Crystal record: Pt2VMo2Se10 (P-3m1)

Pt2VMo2Se10 was built from Sn2VMo2S10 (P-3m1; itself made from SnS2 by substitution) by replacing S by Se, then replacing Sn by Pt.

The geometry is from rVV10 (our DFT code, 420 eV cutoff) under symmetry constraints. Single-point runs followed with the hybrid HSE06 (our DFT code) and r2SCAN+rVV10 (VASP).

Computing times, on virtual CPUs of a shared AMD EPYC server
Method | k-points | One run
rVV10 (our DFT code) | 10×10×1 | 42 s on 2 CPUs
r2SCAN+rVV10 (VASP) | 10×10×1 | not given
HSE06 (our DFT code) | 10×10×1 | 1.9 min on 16 CPUs
HSE06 (VASP) | 6×6×1 | not given
PBEsol+DMFT (w2dynamics) | 10×10×1 | not given
One run is the wall time to compute the 15-atom cell from scratch, at fixed geometry with those k-points, plus any analysis of its bands, orbitals and charges, which differs between methods. DMFT's k-points and times are for primitive cells, which can have fewer atoms, and one run covers its bands and all the iterations of its loop.

A machine-learned potential finds that this structure, once disturbed, distorts and gains at least 62 meV per atom. HSE06 tends to make a metal's bands too wide and its moments too large, so a GGA is often nearer to measurement. The density of states is a broadened average over interpolated bands, and can be 20% or more from the value at the Fermi level itself. The spins were started parallel, and another order may lie lower. The geometry comes from the rVV10 functional, which tends to make lattice constants too large, by up to about 3%. A review of the runs doubts the spin moment per atom from HSE06 (VASP), as the run may have ended in a false, metastable or unconverged electronic or spin state.

The crystal is trigonal (P-3m1). Its primitive cell in fractional coordinates:
a, b, c = 3.599, 3.599, 29.473 Å; α, β, γ = 90°, 90°, 120°
Se 0.3333 0.6667 0.0505
Se 0.6667 0.3333 0.1475
Se 0.3333 0.6667 0.2556
Se 0.6667 0.3333 0.3522
Se 0.3333 0.6667 0.4502
Se 0.6667 0.3333 0.5498
Se 0.3333 0.6667 0.6478
Se 0.6667 0.3333 0.7444
Se 0.3333 0.6667 0.8525
Se 0.6667 0.3333 0.9495
V 0 0 0
Mo 0 0 0.2016
Mo 0 0 0.7984
Pt 0 0 0.4011
Pt 0 0 0.5989

Method | Formation energy (eV/atom) | Spin moment per atom (μB) | Volume per atom (Å³) | Density of states within 0.4 eV of E_F (states/eV per atom)
rVV10 | −0.358 | 0.08 | 22.04 | 0.56
HSE06 | n/a | 0.07 | n/a | 0.23
r2SCAN+rVV10 | n/a | 0.08 | n/a | 0.47

It has no band gap in rVV10, and the states at the Fermi level are mainly Mo d, Se p and V d. It has none in HSE06 either. Dynamical mean-field theory (PBEsol+DMFT in w2dynamics; U = 3.2 eV and J = 0.53 eV on Mo d; U = 4.9 eV and J = 0.64 eV on V d; a static U of 3 eV on Se p) describes the paramagnet at 600 K. Such results depend on U and J, and some true Mott insulators stay metals. The paramagnet is a metal whose quasiparticles are damped, so its mass enhancement is rough. It has a mass enhancement of 1.9 and unscreened d moments of up to 1.2 μB.